IrRu3Si4 (Pm)

This crystal was derived from IrNi3Si4 (Pm; itself made from NiSi by substitution) by replacing Ni by Pd, then replacing Pd by Ru.

Structure relaxed by PBE in the program VASP. Relaxed separately: the machine-learned potential MACE-MPA-0.

Computing times, on virtual CPUs of a shared server
Method | k-points | One run
PBE (VASP) | 7×11×6 | not given
r2SCAN (GPAW) | 7×11×6 | 6.1 min on 8 CPUs
MACE-MPA-0 | n/a | under 1 s on 1 CPU
One run is the wall time to compute the 8-atom cell from scratch, at fixed geometry with those k-points, plus any analysis of its bands, orbitals and charges, which differs between methods.

The density of states is a broadened average over interpolated bands, and can be 20% or more from the value at the Fermi level itself.

The crystal is monoclinic (Pm). Its primitive cell in JSON:
{"lattice_angstrom": [[-0.0008, 0.0, -5.7683], [0.0, 2.979, 0.0], [6.3963, 0.0, -0.0309]], "species": ["Si", "Si", "Si", "Si", "Ru", "Ru", "Ru", "Ir"], "fractional": [[0.8136, 0.5, 0.5557], [0.1886, 0.0, 0.4508], [0.3157, 0.5, 0.9457], [0.6806, 0.0, 0.0496], [0.5105, 0.0, 0.6982], [0.4906, 0.5, 0.302], [0.0098, 0.0, 0.7978], [0.9906, 0.5, 0.2002]]}

Property | Method and value
Formation energy (eV/atom) | PBE gives −0.607, MACE-MPA-0 gives −0.642
Volume per atom (Å³) | PBE gives 13.74, MACE-MPA-0 gives 13.90
Bulk modulus (GPa) | MACE-MPA-0 gives 214
Density of states at E_F (states/eV per atom) | PBE gives 0.51

It has no band gap in PBE, and the states at the Fermi level are mainly Ru d.

At 0 K, MACE-MPA-0 finds no imaginary vibration in a supercell of 16 atoms.